Relaxed structures: Pb4SnSTe4

In Pb4SnSTe4, one Te atom in 12 (site 4 of 4) was replaced by As, Sb or Bi. All runs used one cell of 30 atoms, in which the atoms and the lattice relaxed.

Pb4SnSTe4 (Cm), relaxed in r2SCAN+rVV10 (our DFT code):
{"group": "Cm", "cell": {"a": 7.778, "b": 4.49, "c": 18.491, "beta": 98.06}, "sites": [["Pb", "2a", 0.2044, 0, 0.6191], ["Pb", "2a", 0.3023, 0.5, 0.4089], ["Pb", "2a", 0.3992, 0, 0.1989], ["Pb", "2a", 0.4953, 0.5, 0.9888], ["S", "2a", 0.403, 0.5, 0.7022], ["Sn", "2a", 0.0915, 0.5, 0.7831], ["Te", "2a", 0.0051, 0.5, 0.5123], ["Te", "2a", 0.1019, 0, 0.3023], ["Te", "2a", 0.1987, 0.5, 0.0924], ["Te", "2a", 0.2952, 0, 0.8815]]}

Pb4SnSTe4 (Cm), relaxed in rVV10 (our DFT code):
{"group": "Cm", "cell": {"a": 7.897, "b": 4.567, "c": 18.847, "beta": 97.96}, "sites": [["Pb", "2a", 0.2057, 0, 0.6186], ["Pb", "2a", 0.3028, 0.5, 0.4089], ["Pb", "2a", 0.4002, 0, 0.1993], ["Pb", "2a", 0.4974, 0.5, 0.9897], ["S", "2a", 0.3991, 0.5, 0.7011], ["Sn", "2a", 0.097, 0.5, 0.7838], ["Te", "2a", 0.0025, 0.5, 0.5113], ["Te", "2a", 0.1, 0, 0.302], ["Te", "2a", 0.1973, 0.5, 0.0925], ["Te", "2a", 0.2944, 0, 0.8823]]}

Pb4SnSTe4 (Cm), relaxed in vdW-DF2 (VASP) (doubtful: this method may have relaxed the cell to another structure than the given one):
{"group": "Cm", "cell": {"a": 8.437, "b": 4.697, "c": 19.233, "beta": 97.1}, "sites": [["Pb", "2a", 0.0153, 0, 0.992], ["Pb", "2a", 0.2237, 0, 0.6164], ["Pb", "2a", 0.3137, 0.5, 0.408], ["Pb", "2a", 0.4119, 0, 0.2001], ["S", "2a", 0.367, 0.5, 0.6979], ["Sn", "2a", 0.1387, 0.5, 0.7862], ["Te", "2a", 0.0815, 0, 0.3011], ["Te", "2a", 0.1809, 0.5, 0.0935], ["Te", "2a", 0.281, 0, 0.8856], ["Te", "2a", 0.4827, 0, 0.5088]]}

Pb4SnSTe4 (Cm), relaxed in r2SCAN+rVV10+SOC (our DFT code) (doubtful: this method may have relaxed the cell to another structure than the given one):
{"group": "Cm", "cell": {"a": 7.918, "b": 4.463, "c": 18.39, "beta": 97.53}, "sites": [["Pb", "2a", 0.1914, 0, 0.6158], ["Pb", "2a", 0.2955, 0.5, 0.4057], ["Pb", "2a", 0.3919, 0, 0.1962], ["Pb", "2a", 0.483, 0.5, 0.9865], ["S", "2a", 0.4226, 0.5, 0.706], ["Sn", "2a", 0.069, 0.5, 0.7813], ["Te", "2a", 0.0178, 0.5, 0.5141], ["Te", "2a", 0.1137, 0, 0.3045], ["Te", "2a", 0.2088, 0.5, 0.095], ["Te", "2a", 0.3027, 0, 0.8844]]}

Pb4SnSTe4 (Cm), relaxed in LDA (CP2K):
{"group": "Cm", "cell": {"a": 7.633, "b": 4.397, "c": 18.118, "beta": 97.99}, "sites": [["Pb", "2a", 0.2009, 0, 0.6168], ["Pb", "2a", 0.3006, 0.5, 0.4072], ["Pb", "2a", 0.3979, 0, 0.1978], ["Pb", "2a", 0.4929, 0.5, 0.9881], ["S", "2a", 0.4065, 0.5, 0.7032], ["Sn", "2a", 0.0874, 0.5, 0.7816], ["Te", "2a", 0.0073, 0.5, 0.5131], ["Te", "2a", 0.1043, 0, 0.3036], ["Te", "2a", 0.2011, 0.5, 0.0942], ["Te", "2a", 0.2976, 0, 0.8838]]}

As substituting for Te (site 4 of 4) in Pb4SnSTe4 (Cm), 1 in 12, relaxed in r2SCAN+rVV10 (our DFT code):
30
Lattice="-0.0074 7.7683 -0.0008 6.7238 -3.8906 -0.0008 -2.2354 -1.2906 -18.1634" pbc="T T T"
Pb 2.293 -1.267 -17.795
Pb 4.48 2.527 -17.813
Pb -0.051 2.621 -17.812
As 4.493 0.003 -16.073
Te -0.001 0.014 -16.023
Te 2.248 3.874 -16.024
Sn 4.487 -2.237 -14.35
Sn 2.55 1.118 -14.35
Sn -0.29 5.014 -14.343
S 2.423 -1.192 -12.818
S 4.486 2.346 -12.822
S -0.205 2.716 -12.821
Pb 0.008 -0.008 -11.32
Pb 2.234 3.893 -11.32
Pb 4.48 -0.004 -11.114
Te 4.48 -2.715 -9.369
Te 2.132 1.352 -9.369
Te 0.092 5.235 -9.374
Pb 2.26 -1.286 -7.392
Pb -0.015 2.592 -7.384
Pb 4.474 2.573 -7.384
Te 0.005 0 -5.533
Te 4.477 -0.006 -5.47
Te 2.239 3.886 -5.533
Pb 4.481 -2.59 -3.523
Pb 2.241 1.289 -3.523
Pb -0.01 5.176 -3.51
Te 2.271 -1.28 -1.664
Te -0.006 2.577 -1.663
Te 4.465 2.588 -1.664

As substituting for Te (site 4 of 4) in Pb4SnSTe4 (Cm), 1 in 12, relaxed in rVV10 (our DFT code):
30
Lattice="-0.0039 7.8719 -0.003 6.8153 -3.9393 -0.003 -2.2584 -1.3039 -18.5381" pbc="T T T"
Pb 2.364 -1.26 -18.199
Pb 4.557 2.547 -18.224
Pb -0.058 2.675 -18.221
Te 0.004 0.019 -16.354
As 4.568 0.013 -16.393
Te 2.287 3.929 -16.357
Sn 4.572 -2.308 -14.666
Sn 2.56 1.177 -14.666
Sn -0.222 5.121 -14.65
S 2.373 -1.255 -13.042
S 4.545 2.466 -13.046
S -0.134 2.705 -13.043
Pb 0.023 -0.001 -11.57
Pb 2.28 3.956 -11.573
Pb 4.547 0 -11.387
Te 4.536 -2.712 -9.524
Te 2.192 1.347 -9.524
Te 0.056 5.282 -9.528
Pb 2.292 -1.302 -7.573
Pb -0.009 2.632 -7.56
Pb 4.544 2.612 -7.563
Te 0.001 -0.004 -5.614
Te 4.536 -0.006 -5.575
Te 2.266 3.937 -5.617
Pb 4.543 -2.625 -3.631
Pb 2.272 1.31 -3.631
Pb -0.001 5.249 -3.606
Te 2.307 -1.293 -1.686
Te -0.007 2.601 -1.684
Te 4.519 2.628 -1.687

As substituting for Te (site 4 of 4) in Pb4SnSTe4 (Cm), 1 in 12, relaxed in vdW-DF2 (VASP):
30
Lattice="-0.0036 8.1761 -0.0037 7.0789 -4.0912 -0.0037 -2.3434 -1.353 -19.3235" pbc="T T T"
Pb 2.416 -1.331 -18.886
Pb 4.722 2.661 -18.889
Pb -0.053 2.761 -18.885
Te 0.013 0.01 -17.213
As 4.731 0.005 -17.189
Te 2.372 4.093 -17.216
Sn 4.722 -2.271 -15.203
Sn 2.755 1.136 -15.203
Sn -0.375 5.236 -15.2
S 2.665 -1.187 -13.718
S 4.728 2.375 -13.716
S -0.297 2.91 -13.713
Pb 0.007 -0.003 -11.834
Pb 4.733 0.007 -11.781
Pb 2.359 4.095 -11.838
Te 4.73 -2.86 -10.025
Te 2.249 1.438 -10.025
Te 0.121 5.522 -10.021
Pb 2.365 -1.361 -7.742
Pb 0.015 2.725 -7.742
Pb 4.724 2.738 -7.745
Te 0.016 0.007 -5.969
Te 2.372 4.098 -5.973
Te 4.725 0.002 -5.937
Pb 4.72 -2.708 -3.662
Pb 2.376 1.352 -3.662
Pb -0.016 5.443 -3.672
Te 2.379 -1.353 -1.891
Te 0.009 2.721 -1.897
Te 4.718 2.735 -1.901

As substituting for Te (site 4 of 4) in Pb4SnSTe4 (Cm), 1 in 12, relaxed in r2SCAN+rVV10+SOC (our DFT code):
30
Lattice="-0.0206 7.7818 0.004 6.729 -3.9087 0.004 -2.2526 -1.3005 -18.2428" pbc="T T T"
Pb 2.279 -1.282 -17.825
Pb 4.452 2.508 -17.833
Pb -0.081 2.613 -17.837
As 4.471 -0.016 -16.177
Te -0.013 -0.001 -16.13
Te 2.222 3.874 -16.126
Sn 4.462 -2.227 -14.386
Sn 2.553 1.081 -14.386
Sn -0.345 4.997 -14.385
S 2.465 -1.175 -12.95
S 4.469 2.284 -12.94
S -0.266 2.741 -12.944
Pb -0.018 -0.014 -11.278
Pb 2.208 3.876 -11.274
Pb 4.47 -0.017 -11.129
Te 4.478 -2.741 -9.45
Te 2.115 1.352 -9.45
Te 0.083 5.244 -9.449
Pb 2.243 -1.303 -7.351
Pb -0.02 2.59 -7.355
Pb 4.462 2.573 -7.351
Te 0.001 -0.001 -5.597
Te 2.229 3.886 -5.593
Te 4.472 -0.016 -5.544
Pb 4.48 -2.597 -3.478
Pb 2.241 1.281 -3.478
Pb -0.021 5.184 -3.472
Te 2.263 -1.292 -1.71
Te -0.005 2.585 -1.717
Te 4.466 2.588 -1.713

As substituting for Te (site 4 of 4) in Pb4SnSTe4 (Cm), 1 in 12, relaxed in LDA (CP2K):
30
Lattice="-0.0281 7.5879 0.0055 6.5573 -3.8182 0.0055 -2.1986 -1.2694 -17.8775" pbc="T T T"
Pb 2.276 -1.22 -17.526
Pb 4.338 2.387 -17.542
Pb -0.126 2.58 -17.548
Te -0.022 -0.001 -15.789
As 4.357 -0.019 -15.793
Te 2.156 3.767 -15.783
Sn 4.356 -2.293 -14.122
Sn 2.387 1.117 -14.122
Sn -0.221 4.942 -14.109
S 2.234 -1.245 -12.595
S 4.339 2.391 -12.575
S -0.122 2.578 -12.581
Pb -0.019 -0.012 -11.126
Pb 2.147 3.775 -11.121
Pb 4.35 -0.023 -10.992
Te 4.347 -2.617 -9.185
Te 2.103 1.271 -9.185
Te 0.008 5.074 -9.186
Pb 2.189 -1.271 -7.281
Pb -0.028 2.521 -7.278
Pb 4.337 2.501 -7.273
Te -0.01 -0.011 -5.419
Te 4.35 -0.023 -5.385
Te 2.152 3.783 -5.414
Pb 4.368 -2.546 -3.492
Pb 2.175 1.254 -3.492
Pb -0.021 5.057 -3.438
Te 2.221 -1.252 -1.634
Te -0.013 2.494 -1.635
Te 4.32 2.527 -1.629

Sb substituting for Te (site 4 of 4) in Pb4SnSTe4 (Cm), 1 in 12, relaxed in r2SCAN+rVV10 (our DFT code):
30
Lattice="-0.0161 7.7982 0.0002 6.7454 -3.9131 0.0002 -2.2438 -1.2954 -18.2486" pbc="T T T"
Pb 2.21 -1.326 -17.924
Pb 0.028 2.575 -17.945
Pb 4.482 2.631 -17.945
Sb 4.504 -0.002 -16.212
Te -0.002 0.011 -16.096
Te 2.246 3.887 -16.096
Sn 4.493 -2.319 -14.33
Sn 2.492 1.147 -14.33
Sn -0.238 5.068 -14.32
S 2.431 -1.199 -12.855
S 4.501 2.337 -12.857
S -0.217 2.739 -12.857
Pb -0.003 -0.008 -11.318
Pb 2.229 3.896 -11.317
Pb 4.488 -0.011 -11.148
Te 4.495 -2.73 -9.405
Te 2.137 1.354 -9.405
Te 0.085 5.254 -9.414
Pb 2.259 -1.298 -7.414
Pb -0.018 2.603 -7.408
Pb 4.483 2.577 -7.408
Te 0.006 0.007 -5.581
Te 2.247 3.896 -5.581
Te 4.483 -0.014 -5.524
Pb -0.019 5.194 -3.572
Pb 4.493 -2.607 -3.546
Pb 2.243 1.29 -3.546
Te 2.245 -1.306 -1.723
Te -0.008 2.624 -1.725
Te 4.506 2.576 -1.725

Sb substituting for Te (site 4 of 4) in Pb4SnSTe4 (Cm), 1 in 12, relaxed in rVV10 (our DFT code):
30
Lattice="-0.0201 7.9022 0.0005 6.8335 -3.9685 0.0005 -2.273 -1.3123 -18.606" pbc="T T T"
Pb 2.282 -1.321 -18.313
Pb -0.01 2.634 -18.336
Pb 4.541 2.62 -18.336
Sb 4.564 -0.003 -16.481
Te -0.005 0.013 -16.414
Te 2.273 3.935 -16.414
Sn 4.557 -2.434 -14.628
Sn 2.455 1.207 -14.628
Sn -0.16 5.183 -14.612
S 2.361 -1.275 -13.066
S 4.557 2.464 -13.068
S -0.137 2.726 -13.069
Pb -0.003 -0.006 -11.551
Pb 2.258 3.945 -11.551
Pb 4.545 -0.014 -11.424
Te 0.038 5.298 -9.559
Te 4.546 -2.724 -9.547
Te 2.198 1.342 -9.547
Pb 2.286 -1.318 -7.586
Pb -0.02 2.637 -7.578
Pb 4.538 2.61 -7.578
Te 0.002 0.003 -5.657
Te 2.268 3.945 -5.657
Te 4.538 -0.018 -5.618
Pb 4.554 -2.648 -3.651
Pb 2.268 1.311 -3.651
Pb -0.017 5.266 -3.658
Te 2.284 -1.319 -1.741
Te -0.01 2.649 -1.742
Te 4.553 2.612 -1.742

Sb substituting for Te (site 4 of 4) in Pb4SnSTe4 (Cm), 1 in 12, relaxed in vdW-DF2 (VASP):
30
Lattice="-0.0059 8.1997 -0.0059 7.0982 -4.105 -0.0059 -2.3399 -1.351 -19.5157" pbc="T T T"
Pb 2.323 -1.393 -19.133
Pb 0.064 2.707 -19.14
Pb 4.738 2.8 -19.146
Te 0.021 0.014 -17.404
Sb 4.756 0.011 -17.436
Te 2.385 4.109 -17.41
Sn 4.74 -2.313 -15.263
Sn 2.736 1.16 -15.263
Sn -0.334 5.276 -15.25
S 2.687 -1.183 -13.821
S 4.747 2.372 -13.821
S -0.302 2.929 -13.815
Pb 0.012 0.001 -11.891
Pb 4.75 0.008 -11.863
Pb 2.369 4.108 -11.897
Te 4.751 -2.86 -10.114
Te 2.267 1.443 -10.114
Te 0.121 5.539 -10.11
Pb 2.372 -1.365 -7.808
Pb 0.015 2.735 -7.805
Pb 4.738 2.743 -7.811
Te 0.021 0.01 -6.054
Te 2.382 4.111 -6.06
Te 4.742 0.004 -6.028
Pb 4.732 -2.721 -3.72
Pb 2.378 1.357 -3.72
Pb -0.017 5.459 -3.745
Te 2.373 -1.365 -1.975
Te 0.01 2.746 -1.98
Te 4.746 2.734 -1.986

Sb substituting for Te (site 4 of 4) in Pb4SnSTe4 (Cm), 1 in 12, relaxed in r2SCAN+rVV10+SOC (our DFT code):
30
Lattice="-0.0275 7.8065 0.0038 6.7469 -3.927 0.0038 -2.2552 -1.3021 -18.3714" pbc="T T T"
Pb 4.488 -5.173 -18.018
Pb 2.186 -1.345 -17.995
Pb 0.022 2.562 -18.018
Sb 4.488 -0.016 -16.367
Te -0.013 0 -16.245
Te 2.224 3.884 -16.242
Sn 4.472 -2.29 -14.398
Sn 2.511 1.107 -14.398
Sn -0.293 5.046 -14.392
S 2.472 -1.18 -13.013
S 4.479 2.281 -13.003
S -0.274 2.755 -13.007
Pb -0.022 -0.01 -11.303
Pb 2.211 3.881 -11.299
Pb 4.48 -0.021 -11.182
Te 4.49 -2.748 -9.507
Te 2.124 1.351 -9.507
Te 0.074 5.257 -9.512
Pb 2.245 -1.312 -7.393
Pb -0.023 2.601 -7.396
Pb 4.472 2.575 -7.393
Te 0.001 0.005 -5.66
Te 2.235 3.894 -5.657
Te 4.477 -0.022 -5.615
Pb 4.492 -2.615 -3.514
Pb 2.24 1.287 -3.514
Pb -0.024 5.201 -3.544
Te 2.241 -1.313 -1.78
Te -0.009 2.627 -1.787
Te 4.501 2.574 -1.783

Sb substituting for Te (site 4 of 4) in Pb4SnSTe4 (Cm), 1 in 12, relaxed in LDA (CP2K):
30
Lattice="-0.0354 7.6125 0.0072 6.5749 -3.8369 0.0072 -2.2089 -1.2753 -17.9422" pbc="T T T"
Pb 2.201 -1.274 -17.656
Pb -0.074 2.544 -17.67
Pb 4.334 2.46 -17.663
Sb 4.359 -0.028 -15.862
Te -0.024 -0.004 -15.835
Te 2.153 3.777 -15.828
Sn 4.354 -2.427 -14.094
Sn 2.279 1.167 -14.094
Sn -0.145 5.005 -14.081
S 2.212 -1.267 -12.598
S 4.365 2.407 -12.586
S -0.104 2.597 -12.593
Pb -0.032 -0.013 -11.12
Pb 2.141 3.775 -11.113
Pb 4.349 -0.033 -11.045
Te 4.361 -2.609 -9.197
Te 2.124 1.265 -9.197
Te -0.009 5.084 -9.211
Pb 2.185 -1.283 -7.307
Pb -0.034 2.528 -7.309
Pb 4.341 2.502 -7.301
Te -0.009 -0.005 -5.452
Te 4.358 -0.028 -5.421
Te 2.159 3.791 -5.445
Pb 4.382 -2.565 -3.52
Pb 2.173 1.261 -3.52
Pb -0.028 5.072 -3.505
Te 2.199 -1.275 -1.682
Te -0.015 2.542 -1.682
Te 4.362 2.512 -1.675

Bi substituting for Te (site 4 of 4) in Pb4SnSTe4 (Cm), 1 in 12, relaxed in r2SCAN+rVV10 (our DFT code):
30
Lattice="-0.006 7.825 -0.0209 6.7737 -3.9177 -0.0209 -2.1706 -1.2532 -18.202" pbc="T T T"
Pb -2.108 -1.193 -17.962
Pb 2.411 -1.217 -18.027
Pb 0.167 2.681 -17.983
Bi 4.619 0.057 -16.144
Te 2.353 3.944 -16.064
Te 0.078 0.069 -16.043
Sn 4.826 -2.391 -14.354
Sn 2.602 1.461 -14.354
Sn 0.069 5.259 -14.26
S 2.007 -1.451 -12.756
S 4.693 2.422 -12.84
S -0.07 2.856 -12.819
Pb 0.07 0.014 -11.285
Pb 4.564 0.026 -11.275
Pb 2.301 3.964 -11.306
Te -0.022 5.206 -9.399
Te 4.473 -2.649 -9.311
Te 2.203 1.284 -9.311
Pb 4.511 2.625 -7.46
Pb 2.298 -1.282 -7.434
Pb 0.015 2.597 -7.439
Te -0.03 -0.011 -5.51
Te 4.483 -0.021 -5.52
Te 2.229 3.89 -5.531
Pb 4.536 -2.596 -3.621
Pb 2.28 1.312 -3.621
Pb 0.02 5.231 -3.611
Te 2.247 -1.312 -1.702
Te -0.023 2.62 -1.703
Te 4.511 2.581 -1.724

Bi substituting for Te (site 4 of 4) in Pb4SnSTe4 (Cm), 1 in 12, relaxed in rVV10 (our DFT code):
30
Lattice="0.0141 7.9348 -0.0297 6.8788 -3.9552 -0.0297 -2.1774 -1.2571 -18.5775" pbc="T T T"
Pb -2.11 -1.235 -18.368
Pb 2.52 -1.188 -18.43
Pb 0.178 2.761 -18.398
Te 0.091 0.055 -16.404
Bi 4.72 0.083 -16.449
Te 2.395 4.023 -16.434
Sn 4.907 -2.444 -14.646
Sn 2.625 1.508 -14.646
Sn 0.246 5.426 -14.633
S 4.639 2.576 -13.056
S 2.164 -1.393 -12.992
S -0.04 2.721 -13.026
Pb 0.093 0.082 -11.519
Pb 4.694 0.068 -11.54
Pb 2.42 4.011 -11.549
Te 4.548 -2.657 -9.5
Te 2.261 1.304 -9.5
Te -0.005 5.281 -9.542
Pb 2.336 -1.293 -7.6
Pb 0.048 2.676 -7.62
Pb 4.643 2.675 -7.65
Te -0.028 -0.016 -5.611
Te 4.56 -0.009 -5.636
Te 2.275 3.956 -5.64
Pb 4.622 -2.613 -3.727
Pb 2.336 1.346 -3.727
Pb 0.042 5.309 -3.71
Te 4.575 2.636 -1.777
Te 2.28 -1.326 -1.731
Te -0.02 2.636 -1.747

Bi substituting for Te (site 4 of 4) in Pb4SnSTe4 (Cm), 1 in 12, relaxed in vdW-DF2 (VASP) (doubtful: this method may have relaxed the cell to another structure than the given one):
30
Lattice="0.1791 8.2094 -0.054 7.1991 -3.9496 -0.054 -2.2368 -1.2914 -19.0201" pbc="T T T"
Pb -2.09 -1.216 -18.851
Pb 2.819 -1.074 -18.879
Pb 0.421 2.955 -18.905
Te 0.108 0.054 -16.872
Bi 5.029 0.201 -16.941
Te 2.62 4.223 -16.926
Sn 5.363 -2.303 -15.053
Sn 3.027 1.743 -15.053
Sn 0.612 5.757 -15.034
S 4.834 2.791 -13.353
S 2.28 -1.386 -13.3
S -0.025 2.687 -13.299
Pb 0.257 0.152 -11.755
Pb 5.114 0.251 -11.801
Pb 2.779 4.303 -11.809
Te 4.734 -2.663 -9.728
Te 2.401 1.378 -9.728
Te 0.057 5.437 -9.733
Pb 2.554 -1.227 -7.788
Pb 0.225 2.829 -7.791
Pb 5.082 2.937 -7.845
Te 4.759 0.045 -5.801
Te 2.422 4.095 -5.795
Te -0.102 -0.053 -5.741
Pb 4.921 -2.556 -3.842
Pb 2.587 1.487 -3.842
Pb 0.249 5.547 -3.825
Te 4.809 2.769 -1.878
Te 2.281 -1.385 -1.812
Te -0.057 2.676 -1.824

Bi substituting for Te (site 4 of 4) in Pb4SnSTe4 (Cm), 1 in 12, relaxed in r2SCAN+rVV10+SOC (our DFT code) (doubtful: this method may have relaxed the cell to another structure than the given one):
30
Lattice="0.1027 7.7914 -0.028 6.7989 -3.8067 -0.028 -2.1852 -1.2616 -18.1773" pbc="T T T"
Pb -2.088 -1.229 -17.969
Pb 2.535 -1.114 -17.959
Pb 0.227 2.732 -17.997
Te 0.029 0.017 -16.063
Bi 4.652 0.108 -16.093
Te 2.364 3.942 -16.09
Sn 4.909 -2.343 -14.287
Sn 2.657 1.557 -14.287
Sn 0.368 5.367 -14.302
S 2.125 -1.351 -12.762
S -0.005 2.54 -12.779
S 4.532 2.651 -12.807
Pb 4.731 0.154 -11.293
Pb 2.495 4.023 -11.264
Pb 0.165 0.09 -11.236
Te -0.001 5.154 -9.353
Te 4.471 -2.554 -9.331
Te 2.256 1.283 -9.331
Pb 4.691 2.714 -7.465
Pb 2.354 -1.218 -7.415
Pb 0.129 2.646 -7.437
Te -0.084 -0.044 -5.513
Te 4.489 0.014 -5.538
Te 2.254 3.874 -5.541
Pb 4.598 -2.5 -3.628
Pb 2.366 1.366 -3.628
Pb 0.151 5.242 -3.604
Te 4.51 2.603 -1.752
Te 2.193 -1.311 -1.717
Te -0.057 2.545 -1.724

Bi substituting for Te (site 4 of 4) in Pb4SnSTe4 (Cm), 1 in 12, relaxed in LDA (CP2K):
30
Lattice="0.0121 7.6062 -0.0119 6.5932 -3.7926 -0.0119 -2.154 -1.2436 -17.9506" pbc="T T T"
Pb 2.314 -1.197 -17.738
Pb 0.077 2.586 -17.738
Pb -2.11 6.373 -17.738
Bi 4.46 0.042 -15.886
Te 0.03 0.019 -15.834
Te 2.238 3.823 -15.846
Sn 4.54 -2.401 -14.115
Sn 2.385 1.333 -14.115
Sn 0.086 5.116 -14.092
S 2.14 -1.298 -12.562
S 4.417 2.467 -12.597
S -0.055 2.585 -12.586
Pb 0.061 0.049 -11.128
Pb 4.447 0.034 -11.122
Pb 2.279 3.835 -11.14
Te 4.363 -2.556 -9.193
Te 2.162 1.257 -9.193
Te -0.009 5.061 -9.224
Pb 4.432 2.558 -7.356
Pb 2.227 -1.248 -7.342
Pb 0.032 2.553 -7.344
Te 2.178 3.794 -5.452
Te -0.025 -0.018 -5.44
Te 4.37 -0.01 -5.439
Pb 4.415 -2.523 -3.57
Pb 2.216 1.286 -3.57
Pb 0.03 5.084 -3.555
Te 2.182 -1.273 -1.678
Te -0.021 2.532 -1.688
Te 4.388 2.522 -1.7
